Relaxed structures: Mn2Rh3Ge

Films of Mn2Rh3Ge with (010) faces were cut to different thicknesses. Each has the bulk's composition, and bare surfaces. Indices refer to the conventional cell of the ordered crystal (Cmmm). The in-plane lattice was held at the bulk's, and all atoms relaxed.

Mn2Rh3Ge (Cmmm), spin-polarized, relaxed in r2SCAN:
{"group": "Cmmm", "cell": {"a": 4.28, "b": 12.871, "c": 6.066}, "sites": [["Ge", "4j", 0, 0.3411, 0.5], ["Mn", "2a", 0, 0, 0], ["Mn", "2d", 0, 0, 0.5], ["Mn", "4i", 0, 0.3335, 0], ["Rh", "4l", 0, 0.5, 0.2536], ["Rh", "8n", 0, 0.1708, 0.2626]]}

The (010) surface of Mn2Rh3Ge (Cmmm), 6.4 Å film, spin-polarized, relaxed in PBEsol:
12
Lattice="5.9875 0 0 0 4.2436 0 0 0 17.3346" pbc="T T F"
Mn 0 0 6.504
Ge 2.994 0 6.493
Rh 1.57 2.122 6.689
Rh 4.418 2.122 6.689
Rh 1.517 0 8.667
Rh 4.471 0 8.667
Mn 0 2.122 8.667
Mn 2.994 2.122 8.667
Rh 1.57 2.122 10.646
Rh 4.418 2.122 10.646
Mn 0 0 10.83
Ge 2.994 0 10.841

The (010) surface of Mn2Rh3Ge (Cmmm), 6.4 Å film, spin-polarized, relaxed in r2SCAN:
12
Lattice="6.0673 0 0 0 4.2793 0 0 0 17.3346" pbc="T T F"
Mn 0 0 6.485
Ge 3.034 0 6.55
Rh 1.602 2.14 6.619
Rh 4.465 2.14 6.619
Rh 1.536 0 8.667
Rh 4.532 0 8.667
Mn 0 2.14 8.667
Mn 3.034 2.14 8.667
Rh 1.602 2.14 10.716
Rh 4.465 2.14 10.716
Mn 0 0 10.849
Ge 3.034 0 10.785

The (010) surface of Mn2Rh3Ge (Cmmm), 12.8 Å film, spin-polarized, relaxed in PBEsol:
24
Lattice="5.9875 0 0 0 4.2436 0 0 0 23.7248" pbc="T T F"
Mn 0 0 6.475
Ge 2.994 0 6.489
Rh 1.57 2.122 6.705
Rh 4.418 2.122 6.705
Rh 1.498 0 8.679
Rh 4.49 0 8.679
Mn 0 2.122 8.668
Mn 2.994 2.122 8.697
Ge 2.994 0 10.683
Mn 0 0 10.8
Rh 1.548 2.122 10.846
Rh 4.439 2.122 10.846
Rh 1.548 0 12.879
Rh 4.439 0 12.879
Mn 0 2.122 12.925
Ge 2.994 2.122 13.042
Mn 2.994 0 15.028
Rh 1.498 2.122 15.046
Rh 4.49 2.122 15.046
Mn 0 0 15.057
Rh 1.57 0 17.02
Rh 4.418 0 17.02
Ge 2.994 2.122 17.236
Mn 0 2.122 17.25

The (010) surface of Mn2Rh3Ge (Cmmm), 12.8 Å film, spin-polarized, relaxed in r2SCAN:
24
Lattice="6.0673 0 0 0 4.2793 0 0 0 23.7248" pbc="T T F"
Mn 0 0 6.446
Ge 3.034 0 6.511
Rh 1.6 2.14 6.602
Rh 4.467 2.14 6.602
Rh 1.533 0 8.647
Rh 4.534 0 8.647
Mn 0 2.14 8.647
Mn 3.034 2.14 8.662
Ge 3.034 0 10.664
Mn 0 0 10.789
Rh 1.593 2.14 10.85
Rh 4.474 2.14 10.85
Rh 1.593 0 12.875
Rh 4.474 0 12.875
Mn 0 2.14 12.936
Ge 3.034 2.14 13.061
Mn 0 0 15.078
Mn 3.034 0 15.063
Rh 1.533 2.14 15.078
Rh 4.534 2.14 15.078
Rh 1.6 0 17.123
Rh 4.467 0 17.123
Ge 3.034 2.14 17.214
Mn 0 2.14 17.279

The (010) surface of Mn2Rh3Ge (Cmmm), 19.2 Å film, spin-polarized, relaxed in PBEsol:
36
Lattice="5.9875 0 0 0 4.2436 0 0 0 30.1151" pbc="T T F"
Mn 0 0 6.474
Ge 2.994 0 6.488
Rh 1.572 2.122 6.7
Rh 4.415 2.122 6.7
Rh 1.5 0 8.678
Rh 4.488 0 8.678
Mn 0 2.122 8.663
Mn 2.994 2.122 8.694
Ge 2.994 0 10.687
Mn 0 0 10.797
Rh 1.55 2.122 10.849
Rh 4.437 2.122 10.849
Rh 1.551 0 12.896
Rh 4.437 0 12.896
Mn 0 2.122 12.92
Ge 2.994 2.122 13.024
Mn 0 0 15.058
Mn 2.994 0 15.058
Rh 1.499 2.122 15.058
Rh 4.488 2.122 15.058
Ge 2.994 2.122 17.091
Rh 1.551 0 17.219
Rh 4.437 0 17.219
Mn 0 2.122 17.195
Mn 0 0 19.319
Rh 1.55 2.122 19.266
Rh 4.437 2.122 19.266
Ge 2.994 0 19.428
Rh 1.5 0 21.437
Rh 4.488 0 21.437
Mn 2.994 2.122 21.421
Mn 0 2.122 21.452
Rh 1.572 2.122 23.415
Rh 4.415 2.122 23.415
Mn 0 0 23.641
Ge 2.994 0 23.627

The (010) surface of Mn2Rh3Ge (Cmmm), 19.2 Å film, spin-polarized, relaxed in r2SCAN:
36
Lattice="6.0673 0 0 0 4.2793 0 0 0 30.1151" pbc="T T F"
Mn 0 0 6.424
Ge 3.034 0 6.484
Rh 1.601 2.14 6.581
Rh 4.466 2.14 6.581
Rh 1.534 0 8.625
Rh 4.534 0 8.625
Mn 0 2.14 8.623
Mn 3.034 2.14 8.64
Ge 3.034 0 10.644
Mn 0 0 10.764
Rh 1.596 2.14 10.834
Rh 4.471 2.14 10.834
Rh 1.591 0 12.865
Rh 4.476 0 12.865
Mn 0 2.14 12.913
Ge 3.034 2.14 13.017
Mn 0 0 15.058
Mn 3.034 0 15.058
Rh 1.537 2.14 15.058
Rh 4.53 2.14 15.058
Ge 3.034 2.14 17.098
Rh 1.591 0 17.25
Rh 4.476 0 17.25
Mn 0 2.14 17.202
Rh 1.596 2.14 19.281
Rh 4.471 2.14 19.281
Mn 0 0 19.351
Ge 3.034 0 19.471
Rh 1.534 0 21.49
Rh 4.534 0 21.49
Mn 0 2.14 21.492
Mn 3.034 2.14 21.475
Rh 1.601 2.14 23.534
Rh 4.466 2.14 23.534
Ge 3.034 0 23.631
Mn 0 0 23.691
